Computed properties of Y2Ag2Sn (P4/mbm)

The starting structure is a calculated one from the Alexandria database (agm003026995).

Method
Our DFT code relaxed the cell in r2SCAN, with our DFT code's soft PAW datasets, plane waves to 500 eV, Gaussian smearing of 0.1 eV. That geometry also served for the hybrid HSE06 (our DFT code). A copy was also relaxed with PBEsol (our DFT code) and the machine-learned potential PET-OMat-S.

Computing times, on virtual CPUs of a shared AMD EPYC server
Method | k-points | One run
r2SCAN (our DFT code) | 4×4×8 | 63 s on 1 CPU
r2SCAN (VASP) | 4×4×8 | not given
PBEsol (our DFT code) | 4×4×8 | 41 s on 1 CPU
MS0 (VASP) | 4×4×8 | not given
r2SCAN (our DFT code, second run) | 4×4×8 | 40 s on 1 CPU
HSE06 (our DFT code) | 4×4×8 | 97 s on 6 CPUs
PET-OMat-S | n/a | under 1 s on 1 CPU
One run is the wall time to compute the 10-atom cell from scratch, at fixed geometry with those k-points, plus any analysis of its bands, orbitals and charges, which differs between methods.

HSE06 tends to make a metal's bands too wide and its moments too large, so a GGA is often nearer to measurement. The density of states is a broadened average over interpolated bands, and can be 20% or more from the value at the Fermi level itself.

Structure
The crystal is tetragonal, P4/mbm (No. 127), with a = 7.796 Å, c = 3.904 Å. Its sites are Y 4g (0.328, 0.172, 0); Ag 4h (0.126, 0.374, 1/2); Sn 2b (0, 0, 1/2).

Properties
Property | r2SCAN | HSE06 | PBEsol | PET-OMat-S
Formation energy (eV/atom) | −0.484 | n/a | −0.503 | −0.459
Volume per atom (Å³) | 23.73 | n/a | 22.94 | 24.10
Bulk modulus (GPa) | n/a | n/a | 79 | 68
Density of states at E_F (states/eV per atom) | 0.55 | 0.45 | 0.56 | n/a
Shear modulus (GPa) | n/a | n/a | 35 | 26
Debye temperature from elasticity (K) | n/a | n/a | 256 | 220
Highest phonon at Γ (cm⁻¹) | n/a | n/a | 191 | 185

It has no band gap in r2SCAN. It has none in HSE06 either.

Stability
At 0 K, PBEsol finds no imaginary vibration at the zone centre, though PET-OMat-S finds it unstable, with imaginary vibration in a supercell of 20 atoms (down to 27i cm⁻¹).